Relaxed structures from a DFT study of F on C's site in SiC (F-43m)

They can include metastable forms, forms that only their symmetry keeps from distorting, and reference structures, such as a clean host or a free molecule. Many lattices were held, and may come from another functional.

A supercell with the defect (31 C, 1 F and 32 Si atoms, charge +3), relaxed in r2SCAN:
64
Lattice="0 8.7081 0 -8.7081 0 0 0 0 8.7081" pbc="T T T"
Si -4.338 0 0.005
Si -2.191 2.171 0.006
Si -8.701 4.37 0.006
Si -6.53 6.517 0.005
C -3.267 1.087 1.09
C -5.441 3.265 1.101
C -1.083 3.258 1.08
C -7.62 5.442 1.09
C -3.266 5.442 1.093
C -5.448 7.623 1.081
C -1.09 7.616 1.101
F -7.52 0.988 1.19
Si -2.194 0.004 2.173
Si -4.338 2.173 2.177
Si -6.533 4.372 2.173
Si -2.195 4.373 2.196
Si -8.702 6.517 2.177
Si -4.344 6.522 2.189
Si -6.408 8.587 2.298
Si -0.18 2.359 2.367
C -5.448 1.096 3.262
C -1.09 1.076 3.269
C -7.609 3.265 3.269
C -3.27 3.263 3.267
C -5.445 5.439 3.265
C -1.088 5.445 3.267
C -7.629 7.623 3.262
C -3.264 7.62 3.265
Si -8.702 0 4.368
Si -6.53 2.173 4.368
Si -2.196 2.193 4.375
Si -4.352 4.36 4.355
Si -0.014 4.374 4.375
Si -6.517 6.523 4.363
Si -2.181 6.53 4.355
Si -4.344 8.696 4.363
C -7.62 1.087 5.443
C -3.266 1.084 5.444
C -5.442 3.263 5.44
C -7.617 5.442 5.444
C -3.266 5.441 5.444
C -5.445 7.62 5.446
C -1.088 7.618 5.44
C -1.087 3.262 5.45
Si -6.533 0.004 6.513
Si -8.701 2.171 6.515
Si -4.332 2.193 6.511
Si -6.511 4.373 6.512
Si -2.178 4.356 6.529
Si -4.352 6.53 6.526
Si -0.014 6.51 6.511
Si -2.195 8.689 6.512
C -5.441 1.076 7.62
C -1.083 1.097 7.627
C -7.63 3.258 7.627
C -3.26 3.262 7.623
C -5.442 5.445 7.622
C -1.087 5.435 7.623
C -7.609 7.616 7.62
C -3.27 7.618 7.622
Si -6.339 2.359 8.526
Si -0.18 8.518 8.526
Si -4.332 4.374 8.692
Si -2.196 6.51 8.692

A supercell with the defect (107 C, 1 F and 108 Si atoms, charge +3), relaxed in r2SCAN:
216
Lattice="0 13.0622 0 -13.0622 0 0 0 0 13.0622" pbc="T T T"
Si -8.682 -0.001 0.005
Si -2.203 2.171 0.006
Si -13.056 4.381 0.006
Si -10.884 10.859 0.005
C -7.615 1.089 1.088
C -3.271 1.088 1.09
C -9.793 3.269 1.099
C -5.442 3.267 1.089
C -1.083 3.26 1.08
C -11.973 5.448 1.089
C -7.615 5.447 1.094
C -3.267 5.444 1.085
C -9.795 7.62 1.089
C -5.442 7.619 1.09
C -1.09 7.619 1.089
C -11.974 9.792 1.088
C -7.618 9.795 1.086
C -3.27 9.791 1.094
C -9.801 11.977 1.081
C -5.443 11.972 1.089
C -1.092 11.97 1.099
F -11.851 0.973 1.204
Si -2.205 0.002 2.175
Si -8.682 2.172 2.178
Si -4.365 2.179 2.181
Si -10.888 4.382 2.174
Si -6.526 4.356 2.18
Si -2.209 4.386 2.197
Si -8.706 6.537 2.18
Si -4.359 6.536 2.182
Si -0.002 6.542 2.181
Si -10.882 8.701 2.18
Si -6.529 8.706 2.18
Si -2.179 8.703 2.181
Si -13.057 10.859 2.178
Si -8.688 10.865 2.188
Si -4.36 10.883 2.18
Si -6.523 13.059 2.18
Si -10.762 12.939 2.3
Si -0.195 2.372 2.382
C -9.801 1.096 3.262
C -5.443 1.088 3.267
C -1.092 1.078 3.27
C -11.964 3.269 3.27
C -7.622 3.264 3.264
C -3.27 3.267 3.269
C -9.798 5.44 3.264
C -5.444 5.443 3.267
C -1.09 5.447 3.269
C -11.974 7.62 3.267
C -7.62 7.619 3.266
C -3.267 7.621 3.267
C -9.797 9.795 3.266
C -5.443 9.797 3.266
C -1.087 9.798 3.265
C -11.982 11.978 3.261
C -7.619 11.974 3.266
C -3.263 11.975 3.265
Si -13.057 -0.001 4.38
Si -10.884 2.172 4.38
Si -6.528 2.178 4.357
Si -2.211 2.194 4.389
Si -8.706 4.356 4.356
Si -4.363 4.362 4.363
Si -0.016 4.388 4.389
Si -10.882 6.536 4.356
Si -6.531 6.533 4.357
Si -2.185 6.54 4.363
Si -8.703 8.704 4.359
Si -4.356 8.708 4.357
Si -0.001 8.705 4.357
Si -10.874 10.865 4.374
Si -6.527 10.88 4.359
Si -2.179 10.883 4.357
Si -8.688 13.051 4.375
Si -4.36 13.059 4.356
C -11.974 1.089 5.448
C -7.618 1.091 5.444
C -3.27 1.083 5.448
C -9.798 3.264 5.441
C -5.444 3.265 5.444
C -1.091 3.267 5.448
C -11.968 5.447 5.448
C -7.621 5.441 5.441
C -3.267 5.443 5.445
C -9.796 7.619 5.443
C -5.443 7.62 5.443
C -1.089 7.62 5.444
C -11.977 9.795 5.444
C -7.62 9.796 5.443
C -3.265 9.797 5.442
C -9.797 11.974 5.444
C -5.443 11.973 5.443
C -1.087 11.974 5.441
Si -8.705 2.178 6.534
Si -4.359 2.181 6.537
Si -0.002 2.179 6.541
Si -10.881 4.356 6.535
Si -6.53 4.358 6.532
Si -2.185 4.362 6.54
Si -8.705 6.533 6.531
Si -4.357 6.534 6.534
Si -0.003 6.536 6.537
Si -10.882 8.706 6.533
Si -6.53 8.707 6.532
Si -2.18 8.707 6.532
Si -8.703 10.88 6.535
Si -4.356 10.882 6.531
Si -0.001 10.882 6.534
Si -10.882 13.059 6.539
Si -6.529 13.059 6.533
Si -2.179 13.059 6.536
C -9.795 1.088 7.619
C -5.442 1.088 7.62
C -1.09 1.088 7.62
C -11.973 3.267 7.62
C -7.618 3.265 7.619
C -3.266 3.265 7.622
C -9.796 5.443 7.618
C -5.442 5.442 7.62
C -1.088 5.442 7.622
C -11.973 7.619 7.62
C -7.619 7.62 7.619
C -3.266 7.619 7.62
C -9.796 9.797 7.62
C -5.443 9.796 7.62
C -1.089 9.795 7.619
C -11.974 11.972 7.62
C -7.62 11.973 7.62
C -3.267 11.972 7.619
Si -10.881 2.18 8.697
Si -6.525 2.181 8.703
Si -2.178 2.179 8.705
Si -8.699 4.362 8.699
Si -4.354 4.357 8.708
Si -0.001 4.355 8.704
Si -10.88 6.536 8.703
Si -6.528 6.534 8.705
Si -2.18 6.531 8.708
Si -8.705 8.709 8.706
Si -4.357 8.706 8.705
Si -0.003 8.702 8.703
Si -10.882 10.883 8.703
Si -6.531 10.882 8.706
Si -2.185 10.876 8.699
Si -8.706 13.059 8.703
Si -4.359 13.057 8.704
Si -0.002 13.058 8.697
C -11.973 1.088 9.791
C -7.615 1.083 9.792
C -3.267 1.092 9.795
C -9.793 3.267 9.792
C -5.44 3.265 9.797
C -1.085 3.262 9.802
C -11.977 5.444 9.795
C -7.618 5.444 9.796
C -3.263 5.44 9.799
C -9.796 7.621 9.796
C -5.442 7.619 9.797
C -1.088 7.617 9.797
C -11.968 9.791 9.792
C -7.621 9.798 9.798
C -3.267 9.794 9.796
C -9.798 11.975 9.8
C -5.444 11.973 9.796
C -1.09 11.97 9.792
Si -10.888 0.003 10.857
Si -13.056 2.171 10.859
Si -8.673 2.194 10.851
Si -4.357 2.179 10.884
Si -10.864 4.386 10.854
Si -6.522 4.362 10.877
Si -2.177 4.355 10.885
Si -8.699 6.54 10.877
Si -4.354 6.531 10.882
Si -0.001 6.535 10.884
Si -10.881 8.704 10.883
Si -6.53 8.708 10.882
Si -2.185 8.699 10.877
Si -8.706 10.883 10.883
Si -4.363 10.876 10.877
Si -0.016 10.85 10.851
Si -2.209 13.042 10.854
Si -6.526 13.059 10.883
C -9.793 1.079 11.971
C -5.442 1.088 11.973
C -1.083 1.097 11.979
C -11.983 3.259 11.98
C -7.614 3.268 11.972
C -3.261 3.262 11.977
C -9.793 5.447 11.972
C -5.44 5.442 11.974
C -1.085 5.438 11.977
C -11.973 7.619 11.973
C -7.618 7.621 11.974
C -3.266 7.617 11.974
C -9.798 9.799 11.975
C -5.444 9.795 11.974
C -1.091 9.791 11.972
C -11.964 11.97 11.97
C -7.622 11.975 11.975
C -3.27 11.97 11.972
Si -10.681 2.37 12.869
Si -0.195 12.857 12.868
Si -8.673 4.388 13.046
Si -2.211 10.85 13.046
Si -6.521 2.179 13.06
Si -4.357 4.355 13.06
Si -10.881 6.542 13.06
Si -6.525 6.536 13.058
Si -2.178 6.535 13.06
Si -8.705 8.705 13.061
Si -4.359 8.702 13.059
Si -0.002 8.699 13.06
Si -6.528 10.882 13.061
Si -4.365 13.058 13.06

A supercell with the defect (31 C, 1 F and 32 Si atoms, charge +3), relaxed in HSE06 with r2SCAN's correction to the forces for the k-mesh:
64
Lattice="0 8.6873 0 -8.6873 0 0 0 0 8.6873" pbc="T T T"
Si -4.327 0 0.004
Si -2.186 2.167 0.005
Si -8.681 4.36 0.005
Si -6.514 6.501 0.004
C -3.259 1.084 1.088
C -5.428 3.257 1.099
C -1.081 3.251 1.077
C -7.601 5.429 1.088
C -3.259 5.429 1.09
C -5.435 7.605 1.078
C -1.087 7.598 1.099
F -7.516 0.99 1.178
Si -2.189 0.003 2.169
Si -4.327 2.168 2.172
Si -6.517 4.362 2.169
Si -2.189 4.363 2.19
Si -8.682 6.501 2.172
Si -4.333 6.507 2.184
Si -6.391 8.564 2.295
Si -0.178 2.352 2.36
C -5.435 1.094 3.254
C -1.087 1.073 3.261
C -7.59 3.257 3.261
C -3.261 3.255 3.26
C -5.432 5.426 3.257
C -1.085 5.431 3.26
C -7.611 7.604 3.255
C -3.256 7.602 3.257
Si -4.341 4.349 4.345
Si -2.175 6.515 4.345
Si -8.682 0 4.359
Si -6.514 2.168 4.359
Si -2.19 2.187 4.364
Si -0.014 4.363 4.364
Si -6.502 6.507 4.353
Si -4.333 8.675 4.352
C -7.601 1.084 5.431
C -3.259 1.082 5.43
C -5.429 3.255 5.428
C -1.084 3.254 5.437
C -7.599 5.429 5.431
C -3.258 5.428 5.431
C -5.432 7.602 5.433
C -1.085 7.6 5.428
Si -6.517 0.003 6.497
Si -8.681 2.167 6.499
Si -4.321 2.187 6.495
Si -2.172 4.346 6.513
Si -6.496 4.363 6.497
Si -4.341 6.515 6.51
Si -0.013 6.495 6.496
Si -2.189 8.67 6.497
C -5.428 1.073 7.602
C -1.08 1.095 7.609
C -7.612 3.251 7.609
C -3.253 3.254 7.605
C -5.429 5.431 7.604
C -1.084 5.423 7.605
C -7.59 7.598 7.602
C -3.261 7.6 7.604
Si -6.325 2.353 8.506
Si -0.177 8.5 8.509
Si -4.321 4.364 8.672
Si -2.19 6.495 8.672
